Monoclinic Cd2HgSeTe2 from first principles

The starting structure is that of CdTe (P3_121), with 1/3 of the Te replaced by Se and 1/3 of the Cd replaced by Hg in one ordered arrangement.

How was it computed?
We optimised the atoms and lattice with plane-wave r2SCAN in our DFT code, keeping the symmetry. We then ran the hybrid HSE06 (VASP) on the result.

Computing times, on virtual CPUs of a shared AMD EPYC server
Method | k-points | One run
r2SCAN (our DFT code) | 10×10×4 | 3.7 min on 1 CPU
LAK (VASP) | 10×10×4 | not given
DD-PBE0 (VASP) | 6×6×2 | not given
HSE06 (VASP) | 6×6×2 | not given
One run is the wall time to compute the 6-atom cell from scratch, at fixed geometry with those k-points, plus any analysis of its bands, orbitals and charges, which differs between methods. One run of DD-PBE0 (VASP) leaves out the run for its permittivity.

Spin-orbit coupling is left out of the properties listed below, though the crystal holds Hg and Te. For the thermal conductivity, force constants were fitted to randomly displaced supercells, with k-meshes of their own, for the phonons' Boltzmann equation with three-phonon, four-phonon and isotope scattering. The crystal is perfect, ordered and at its 0 K volume, and conduction and scattering by electrons are left out. With r2SCAN or PBEsol, half of about 90 measured crystals came within a fifth and nine in ten within a factor of 2, not counting the softest and most anharmonic, for which no value is given. Heat that tunnels between modes is added, by Wigner's formula. A random alloy can conduct several times less than an ordered one, and tens of times less if its masses differ widely. A learned potential lacks long-range dipole forces, and is typically 10 to 25% from DFT.

Where are the atoms?
The crystal is monoclinic (C2). Its primitive cell in POSCAR format:
Cd2HgSeTe2
1.0
3.8375 -2.249 0.1367
3.8375 2.249 0.1367
0.357 0 10.3353
Se Cd Te Hg
1 2 2 1
Direct
0.4819 0.5181 0.5
0.9923 0.5738 0.3454
0.4262 0.0077 0.6546
0.9851 0.5534 0.8194
0.4466 0.0149 0.1806
0.6679 0.3321 0

What is known of its stability?
At 0 K, r2SCAN finds no imaginary vibration at the zone centre.

What does the calculation predict?
Band gap (eV): r2SCAN gives 0.73, HSE06 gives 0.97
Formation energy (eV/atom): r2SCAN gives −0.420
Volume per atom (Å³): r2SCAN gives 29.70
Mean lattice thermal conductivity at 300 K (W/(m K)): r2SCAN gives 0.672

In r2SCAN the gap is indirect; the valence edge is mainly Te p. PBEsol in our DFT code disagrees on the band gap, giving 0.36 eV. OptB88-vdW in the program VASP disagrees on the band gap, giving 0.41 eV. The force field Stillinger-Weber has no result, as it relaxes the crystal to another structure.